Relaxed structures: CdZn3S2Se2

In CdZn3S2Se2 at 8 GPa, every Zn atom was replaced by Be, Mg or Hg. Each began in the structure of CdZn3S2Se2, and the atoms and the lattice relaxed at 8 GPa within its symmetry.

CdBe3S2Se2 (P3m1), at 8 GPa, relaxed in PBE:
{"group": "P3m1", "cell": {"a": 3.552, "c": 12.263}, "sites": [["Be", "1a", 0, 0, 0.4914], ["Be", "1b", "1/3", "2/3", 0.2729], ["Be", "1c", "2/3", "1/3", 0.7278], ["Cd", "1a", 0, 0, 0.0233], ["S", "1a", 0, 0, 0.222], ["S", "1b", "1/3", "2/3", 0.4411], ["Se", "1a", 0, 0, 0.6685], ["Se", "1c", "2/3", "1/3", 0.9029]]}

CdMg3S2Se2 (P3m1), at 8 GPa, relaxed in PBE:
{"group": "P3m1", "cell": {"a": 4.007, "c": 13.015}, "sites": [["Cd", "1a", 0, 0, 0.0155], ["Mg", "1a", 0, 0, 0.4851], ["Mg", "1b", "1/3", "2/3", 0.2544], ["Mg", "1c", "2/3", "1/3", 0.7426], ["S", "1a", 0, 0, 0.2051], ["S", "1b", "1/3", "2/3", 0.4367], ["Se", "1a", 0, 0, 0.6768], ["Se", "1c", "2/3", "1/3", 0.9337]]}

CdHg3S2Se2 (P3m1), at 8 GPa, relaxed in PBE:
{"group": "P3m1", "cell": {"a": 4.14, "c": 13.542}, "sites": [["Cd", "1a", 0, 0, 0.0108], ["Hg", "1a", 0, 0, 0.4885], ["Hg", "1b", "1/3", "2/3", 0.2478], ["Hg", "1c", "2/3", "1/3", 0.7529], ["S", "1a", 0, 0, 0.193], ["S", "1b", "1/3", "2/3", 0.4332], ["Se", "1a", 0, 0, 0.6804], ["Se", "1c", "2/3", "1/3", 0.9435]]}
